Relaxed structures: KCl2

Films of KCl2 with (010) faces were cut to different thicknesses. Each has the bulk's composition, and bare surfaces. The in-plane lattice was held at the bulk's, and all atoms relaxed.

The (010) surface of KCl2 (C2/m), 4.3 Å film, relaxed in HSE06 (VASP):
12
Lattice="4.477 -0.0281 0 -1.3687 20.5781 0 0 0 15.1535" pbc="T T F"
Cl 3.094 3.791 6.346
Cl 0.014 16.759 6.346
Cl 4.083 0.901 6.474
Cl -0.974 19.649 6.474
K 2.939 6.737 6.978
K 0.169 13.813 6.978
K 0.853 3.524 8.175
K 2.255 17.026 8.175
Cl -0.29 9.36 8.68
Cl 3.398 11.19 8.68
Cl 0.698 6.47 8.807
Cl 2.41 14.08 8.807

The (010) surface of KCl2 (C2/m), 4.3 Å film, relaxed in PBEsol (GPAW):
12
Lattice="4.3985 -0.0001 0 -1.2299 19.4565 0 0 0 15.1535" pbc="T T F"
Cl 3.208 3.67 6.27
Cl -0.04 15.786 6.27
Cl 4.009 0.994 6.471
Cl -0.841 18.463 6.471
K 2.763 6.534 7.066
K 0.405 12.922 7.066
K 1.02 3.194 8.087
K 2.148 16.263 8.087
Cl -0.226 8.734 8.682
Cl 3.394 10.722 8.682
Cl 0.575 6.058 8.884
Cl 2.593 13.398 8.884

The (010) surface of KCl2 (C2/m), 4.3 Å film, relaxed in r2SCAN (VASP):
12
Lattice="4.4427 -0.0508 0 -1.4666 19.8855 0 0 0 15.1535" pbc="T T F"
Cl 3.109 3.684 6.292
Cl -0.133 16.15 6.292
Cl 4.035 0.91 6.439
Cl -1.058 18.925 6.439
K 2.819 6.596 7.014
K 0.157 13.239 7.014
K 0.89 3.296 8.14
K 2.086 16.539 8.14
Cl -0.325 8.982 8.714
Cl 3.301 10.852 8.714
Cl 0.6 6.208 8.862
Cl 2.376 13.627 8.862

The (010) surface of KCl2 (C2/m), 6.5 Å film, relaxed in HSE06 (VASP):
18
Lattice="4.477 -0.0281 0 -1.3687 20.5781 0 0 0 17.307" pbc="T T F"
Cl 3.958 0.835 6.075
Cl -0.85 19.715 6.075
Cl 2.569 3.547 6.634
Cl 0.539 17.003 6.634
K 0.163 5.762 6.725
K 2.946 14.788 6.725
K 0.439 2.512 8.654
Cl 2.255 6.813 8.654
Cl 0.029 9.605 8.654
Cl 3.08 10.945 8.654
Cl 0.853 13.737 8.654
K 2.67 18.038 8.654
K 0.163 5.762 10.582
K 2.946 14.788 10.582
Cl 2.569 3.547 10.673
Cl 0.539 17.003 10.673
Cl 3.958 0.835 11.232
Cl -0.85 19.715 11.232

The (010) surface of KCl2 (C2/m), 6.5 Å film, relaxed in PBEsol (GPAW):
18
Lattice="4.3985 -0.0001 0 -1.2299 19.4565 0 0 0 17.307" pbc="T T F"
Cl 3.844 0.9 6.194
Cl -0.675 18.557 6.194
Cl 2.536 3.409 6.63
Cl 0.633 16.048 6.63
K 0.031 5.628 6.713
K 3.138 13.829 6.713
K 0.544 2.315 8.654
Cl 2.007 6.627 8.654
Cl 0.098 8.978 8.654
Cl 3.071 10.478 8.654
Cl 1.161 12.829 8.654
K 2.625 17.142 8.654
K 0.031 5.628 10.594
K 3.138 13.829 10.594
Cl 2.536 3.409 10.677
Cl 0.633 16.048 10.677
Cl 3.844 0.9 11.113
Cl -0.675 18.557 11.113

The (010) surface of KCl2 (C2/m), 6.5 Å film, relaxed in r2SCAN (VASP):
18
Lattice="4.4427 -0.0508 0 -1.4666 19.8855 0 0 0 17.307" pbc="T T F"
Cl 3.879 0.812 6.087
Cl -0.903 19.023 6.087
Cl 2.433 3.428 6.631
Cl 0.543 16.407 6.631
K 0.016 5.668 6.711
K 2.96 14.166 6.711
K 0.318 2.412 8.654
Cl 2.071 6.675 8.654
Cl -0.003 9.249 8.654
Cl 2.979 10.585 8.654
Cl 0.905 13.16 8.654
K 2.658 17.423 8.654
K 0.016 5.668 10.596
K 2.96 14.166 10.596
Cl 2.433 3.428 10.676
Cl 0.543 16.407 10.676
Cl 3.879 0.812 11.22
Cl -0.903 19.023 11.22

The (010) surface of KCl2 (C2/m), 8.6 Å film, relaxed in HSE06 (VASP):
24
Lattice="4.477 -0.0281 0 -1.3687 20.5781 0 0 0 19.4605" pbc="T T F"
Cl 4.08 0.897 6.279
Cl -0.972 19.653 6.279
Cl 3.055 3.74 6.391
Cl 0.053 16.81 6.391
K 3.034 6.573 6.8
K 0.074 13.977 6.8
K 0.813 3.244 8.339
K 2.296 17.306 8.339
Cl -0.263 9.36 8.528
Cl 3.371 11.19 8.528
Cl 0.802 6.703 8.755
Cl 2.306 13.847 8.755
Cl 2.99 3.558 10.705
Cl 0.118 16.992 10.705
Cl 4.056 0.901 10.933
Cl -0.947 19.649 10.933
K 2.98 7.017 11.121
K 0.128 13.533 11.121
K 0.758 3.688 12.661
K 2.35 16.862 12.661
Cl 0.737 6.521 13.07
Cl 2.371 14.029 13.07
Cl -0.288 9.364 13.182
Cl 3.396 11.186 13.182

The (010) surface of KCl2 (C2/m), 8.6 Å film, relaxed in PBEsol (GPAW):
24
Lattice="4.3985 -0.0001 0 -1.2299 19.4565 0 0 0 19.4605" pbc="T T F"
Cl 3.993 0.974 6.203
Cl -0.824 18.483 6.203
Cl 3.095 3.614 6.322
Cl 0.074 15.842 6.322
K 2.987 6.373 6.976
K 0.182 13.083 6.976
K 0.901 2.893 8.224
K 2.267 16.563 8.224
Cl -0.175 8.739 8.718
Cl 3.344 10.718 8.718
Cl 0.802 6.237 8.934
Cl 2.366 13.22 8.934
Cl 2.981 3.491 10.527
Cl 0.187 15.965 10.527
Cl 3.959 0.989 10.742
Cl -0.79 18.467 10.742
K 2.882 6.835 11.237
K 0.286 12.622 11.237
K 0.797 3.355 12.484
K 2.372 16.102 12.484
Cl 0.689 6.114 13.139
Cl 2.48 13.343 13.139
Cl -0.209 8.754 13.257
Cl 3.378 10.702 13.257

The (010) surface of KCl2 (C2/m), 8.6 Å film, relaxed in r2SCAN (VASP):
24
Lattice="4.4427 -0.0508 0 -1.4666 19.8855 0 0 0 19.4605" pbc="T T F"
Cl 4.02 0.892 6.293
Cl -1.044 18.943 6.293
Cl 3.001 3.634 6.374
Cl -0.025 16.201 6.374
K 2.989 6.457 6.829
K -0.013 13.377 6.829
K 0.777 3.069 8.328
K 2.199 16.766 8.328
Cl -0.284 8.982 8.636
Cl 3.26 10.852 8.636
Cl 0.776 6.4 8.814
Cl 2.2 13.434 8.814
Cl 2.933 3.492 10.647
Cl 0.043 16.343 10.647
Cl 3.994 0.91 10.825
Cl -1.018 18.925 10.825
K 2.932 6.823 11.132
K 0.044 13.012 11.132
K 0.721 3.435 12.632
K 2.255 16.4 12.632
Cl 0.709 6.258 13.086
Cl 2.267 13.576 13.086
Cl -0.31 9.001 13.168
Cl 3.287 10.834 13.168

The (010) surface of KCl2 (C2/m), 10.8 Å film, relaxed in HSE06 (VASP):
30
Lattice="4.477 -0.0281 0 -1.3687 20.5781 0 0 0 21.614" pbc="T T F"
Cl 4.137 0.921 6.431
Cl -1.029 19.629 6.431
Cl 3.273 3.738 6.533
Cl -0.164 16.812 6.533
K 3.399 6.559 6.652
K -0.29 13.991 6.652
Cl -0.164 9.416 8.399
Cl 3.272 11.134 8.399
K 1.055 3.146 8.505
K 2.054 17.404 8.505
Cl 1.163 6.859 8.598
Cl 1.946 13.691 8.598
Cl 4.132 0.93 10.807
Cl 3.254 3.662 10.807
K 3.396 6.702 10.807
K -0.288 13.848 10.807
Cl -0.145 16.888 10.807
Cl -1.024 19.62 10.807
Cl 1.163 6.859 13.016
Cl 1.946 13.691 13.016
K 1.055 3.146 13.109
K 2.054 17.404 13.109
Cl -0.164 9.416 13.215
Cl 3.272 11.134 13.215
K 3.399 6.559 14.962
K -0.29 13.991 14.962
Cl 3.273 3.738 15.081
Cl -0.164 16.812 15.081
Cl 4.137 0.921 15.183
Cl -1.029 19.629 15.183

The (010) surface of KCl2 (C2/m), 10.8 Å film, relaxed in PBEsol (GPAW):
30
Lattice="4.3985 -0.0001 0 -1.2299 19.4565 0 0 0 21.614" pbc="T T F"
Cl 4.023 0.984 6.483
Cl -0.855 18.473 6.483
Cl 3.167 3.596 6.559
Cl 0.002 15.86 6.559
K 3.396 6.367 6.669
K -0.228 13.089 6.669
K 1.024 2.881 8.532
Cl -0.059 8.804 8.483
Cl 3.227 10.652 8.483
K 2.144 16.576 8.532
Cl 1.197 6.417 8.635
Cl 1.971 13.039 8.635
Cl 4.022 1.003 10.807
Cl 3.154 3.562 10.807
K 3.391 6.551 10.807
K -0.223 12.905 10.807
Cl 0.015 15.895 10.807
Cl -0.853 18.454 10.807
Cl 1.197 6.417 12.979
Cl 1.971 13.039 12.979
K 1.024 2.881 13.082
Cl -0.059 8.804 13.131
Cl 3.227 10.652 13.131
K 2.144 16.576 13.082
K 3.396 6.367 14.945
K -0.228 13.089 14.945
Cl 4.023 0.984 15.131
Cl 3.167 3.596 15.056
Cl 0.002 15.86 15.056
Cl -0.855 18.473 15.131

The (010) surface of KCl2 (C2/m), 10.8 Å film, relaxed in r2SCAN (VASP):
30
Lattice="4.4427 -0.0508 0 -1.4666 19.8855 0 0 0 21.614" pbc="T T F"
Cl 4.066 0.911 6.49
Cl 3.159 3.64 6.543
Cl -0.183 16.195 6.543
Cl -1.089 18.924 6.49
K 3.366 6.445 6.636
K -0.39 13.39 6.636
K 0.973 3.023 8.539
Cl -0.179 9.042 8.499
Cl 3.155 10.793 8.499
K 2.003 16.811 8.539
Cl 1.143 6.576 8.621
Cl 1.833 13.259 8.621
Cl 4.064 0.928 10.807
Cl 3.16 3.593 10.807
K 3.36 6.614 10.807
K -0.383 13.221 10.807
Cl -0.184 16.242 10.807
Cl -1.088 18.907 10.807
Cl 1.143 6.576 12.993
Cl 1.833 13.259 12.993
K 0.973 3.023 13.075
Cl -0.179 9.042 13.115
Cl 3.155 10.793 13.115
K 2.003 16.811 13.075
K 3.366 6.445 14.978
K -0.39 13.39 14.978
Cl 4.066 0.911 15.124
Cl 3.159 3.64 15.071
Cl -0.183 16.195 15.071
Cl -1.089 18.924 15.124
